Crystal record: MoZrTiC3 (P3m1)

MoZrTiC3 was built from HfZrTiC3 (P3m1; itself made from TiC by substitution) by replacing Hf by Mo.

How was it computed?
The geometry is from PBEsol (GPAW, 550 eV cutoff) under symmetry constraints. Values from the machine-learned potential SevenNet-0 follow a separate relaxation.

Computing times, on virtual CPUs of a shared server
Method | k-points | One run
PBEsol (GPAW) | 13×13×5 | 2 min on 2 CPUs
SevenNet-0 | n/a | under 1 s on 1 CPU
One run is the wall time to compute the 6-atom cell from scratch, at fixed geometry with those k-points, plus any analysis of its bands, orbitals and charges, which differs between methods.

The density of states is a broadened average over interpolated bands, and can be 20% or more from the value at the Fermi level itself. The formation energy's elemental references include diamond-cubic C.

Where are the atoms?
Trigonal, P3m1 (No. 156), with a = 3.131 Å, c = 7.653 Å
C 1b (1/3, 2/3, 0.181), 1a (0, 0, 0.501), 1c (2/3, 1/3, 0.819)
Ti 1b (1/3, 2/3, 0.657)
Zr 1a (0, 0, 0.999)
Mo 1c (2/3, 1/3, 0.341)

What does the calculation predict?
Formation energy (eV/atom): PBEsol gives −0.624, SevenNet-0 gives −0.603
Volume per atom (Å³): PBEsol gives 10.83, SevenNet-0 gives 11.21
Bulk modulus (GPa): SevenNet-0 gives 256
Density of states at E_F (states/eV per atom): PBEsol gives 0.28

It has no band gap in PBEsol.

What is known of its stability?
At 0 K, SevenNet-0 finds no imaginary vibration in a supercell of 24 atoms.